Relaxed structures: Ir3Zn7

Films of Ir3Zn7 were cut with (010), (100) or (110) faces. Each has the bulk's composition, and bare surfaces. Indices refer to the conventional cell of the ordered crystal (C2/m). On the cubic axes of the simpler crystal in which Zn and Ir aren't told apart, (010) is of the type {100}, (100) is of the type {110} and (110) is of the type {511}. The in-plane lattice was held at the bulk's, and all atoms relaxed.

The (010) surface of Ir3Zn7 (C2/m), 7.7 Å film, relaxed in r2SCAN:
40
Lattice="13.6015 0.0054 0 -0.9936 5.1846 0 0 0 18.7425" pbc="T T F"
Zn 3.835 3.081 6.137
Zn 8.796 2.14 6.153
Zn 11.473 0.935 6.302
Zn 1.773 1.465 6.326
Zn 1.181 4.256 6.289
Zn 5.821 5.183 6.311
Zn 10.901 3.739 6.361
Ir 4.354 0.517 6.604
Ir 8.285 4.695 6.609
Ir 6.31 2.594 6.853
Ir 0.043 0.021 7.517
Zn -0.494 2.605 7.701
Ir 10.552 2.15 8.307
Ir 2.056 3.03 8.314
Zn 8.074 1.305 8.403
Zn 4.541 3.874 8.403
Zn 2.748 0.419 8.507
Zn 9.873 4.766 8.516
Zn 5.483 1.285 8.873
Zn 7.134 3.904 8.867
Zn 0.825 1.301 9.87
Zn 11.782 3.872 9.875
Zn 3.561 2.168 10.235
Zn 9.044 3.011 10.226
Zn 11.836 1.286 10.34
Zn 0.774 3.897 10.339
Ir 9.358 0.441 10.435
Ir 3.259 4.741 10.429
Zn 5.809 5.166 11.042
Ir 6.266 2.565 11.226
Ir 12.606 5.183 11.89
Ir 1.954 2.069 12.139
Ir 10.631 3.082 12.133
Zn 4.535 1.122 12.417
Zn 8.437 1.657 12.44
Zn 13.095 2.593 12.432
Zn 8.015 4.037 12.381
Zn 4.134 3.515 12.454
Zn 11.114 0.452 12.589
Zn 1.48 4.69 12.605

The (010) surface of Ir3Zn7 (C2/m), 7.7 Å film, relaxed in PBEsol:
40
Lattice="13.5679 -0.0167 0 -0.9996 5.1681 0 0 0 18.7425" pbc="T T F"
Zn 8.767 2.109 6.175
Zn 3.811 3.061 6.164
Zn 11.441 0.91 6.319
Zn 1.151 4.236 6.313
Zn 5.79 5.159 6.315
Zn 1.744 1.457 6.353
Zn 10.859 3.696 6.371
Ir 4.334 0.508 6.626
Ir 8.247 4.658 6.634
Ir 6.287 2.576 6.845
Ir 0.021 0.007 7.568
Zn -0.497 2.586 7.742
Ir 10.504 2.113 8.318
Ir 2.066 3.028 8.321
Zn 8.023 1.294 8.419
Zn 4.548 3.849 8.418
Zn 2.718 0.42 8.515
Zn 9.86 4.724 8.52
Zn 5.464 1.263 8.866
Zn 7.107 3.885 8.867
Zn 0.825 1.304 9.877
Zn 11.75 3.834 9.875
Zn 3.571 2.147 10.228
Zn 8.997 2.995 10.222
Zn 11.834 1.257 10.323
Zn 0.741 3.886 10.324
Ir 9.352 0.437 10.425
Ir 3.224 4.708 10.421
Zn 5.786 5.149 11
Ir 6.268 2.56 11.175
Ir -0.997 5.159 11.897
Ir 1.955 2.059 12.116
Ir 10.61 3.061 12.109
Zn 4.545 1.11 12.389
Zn 8.416 1.64 12.423
Zn 13.067 2.559 12.427
Zn 4.138 3.499 12.43
Zn 7.998 4.022 12.371
Zn 11.09 0.442 12.567
Zn 1.478 4.674 12.578

The (110) surface of Ir3Zn7 (C2/m), 14.7 Å film, relaxed in r2SCAN:
40
Lattice="5.2789 -0.002 0 -1.3594 6.9543 0 0 0 26.9934" pbc="T T F"
Zn 2.602 6.041 6.516
Zn -0.262 6.127 6.568
Zn 0.177 3.451 7.091
Ir 2.861 3.587 7.355
Zn 2.577 1.103 7.624
Ir -0.078 1.01 8.012
Ir 1.194 5.543 8.529
Zn 3.871 5.374 8.808
Zn 1.335 2.937 9.352
Zn 3.994 2.785 9.469
Zn 1.292 0.323 10.119
Zn 3.913 0.171 10.166
Ir 2.658 4.544 10.947
Zn 0.056 4.713 10.879
Ir 0.038 2.093 11.641
Zn 2.661 2.092 11.646
Zn 3.842 6.441 12.379
Ir 1.19 6.611 12.356
Zn 3.986 3.893 13.118
Zn 1.291 4.014 13.115
Zn 3.967 1.26 13.878
Zn 1.272 1.381 13.876
Ir 2.709 5.618 14.637
Zn 0.057 5.787 14.615
Zn 2.598 3.182 15.347
Ir -0.058 3.183 15.352
Ir 2.6 0.73 16.047
Zn -0.077 0.563 16.114
Zn 1.345 5.103 16.827
Zn 3.966 4.951 16.875
Zn 1.265 2.489 17.524
Zn 3.923 2.337 17.641
Zn 0.028 6.854 18.185
Ir 2.705 6.685 18.465
Ir 0.058 4.266 18.981
Zn 2.681 4.171 19.37
Ir 2.398 1.687 19.638
Zn -0.198 1.826 19.903
Zn -1.118 6.104 20.425
Zn 1.297 6.188 20.478

The (110) surface of Ir3Zn7 (C2/m), 14.7 Å film, relaxed in PBEsol:
40
Lattice="5.2639 0.0066 0 -1.3441 6.9289 0 0 0 26.9934" pbc="T T F"
Zn 2.622 6.041 6.556
Zn -0.219 6.128 6.603
Zn 0.162 3.455 7.127
Ir 2.834 3.59 7.395
Zn 2.581 1.106 7.67
Ir -0.069 1.017 8.036
Ir 1.218 5.519 8.575
Zn 3.888 5.372 8.824
Zn 1.325 2.92 9.386
Zn 3.981 2.788 9.491
Zn 1.298 0.326 10.137
Zn 3.911 0.191 10.182
Zn 0.061 4.698 10.896
Ir 2.659 4.543 10.955
Ir 0.033 2.085 11.653
Zn 2.65 2.092 11.659
Zn 3.851 6.429 12.385
Ir 1.208 6.586 12.365
Zn 3.977 3.889 13.12
Zn 1.293 3.995 13.116
Zn 3.959 1.27 13.877
Zn 1.274 1.377 13.874
Ir 2.7 5.608 14.628
Zn 0.057 5.765 14.608
Ir -0.045 3.173 15.34
Zn 2.602 3.173 15.334
Ir 2.593 0.722 16.038
Zn -0.073 0.56 16.097
Zn 1.341 5.074 16.811
Zn 3.954 4.939 16.856
Zn 1.271 2.477 17.503
Zn 3.927 2.345 17.607
Zn 0.02 6.822 18.169
Ir 2.69 6.675 18.419
Ir 0.057 4.242 18.957
Zn 2.671 4.159 19.324
Ir 2.418 1.675 19.599
Zn -0.174 1.804 19.867
Zn -1.137 6.059 20.39
Zn 1.286 6.153 20.437
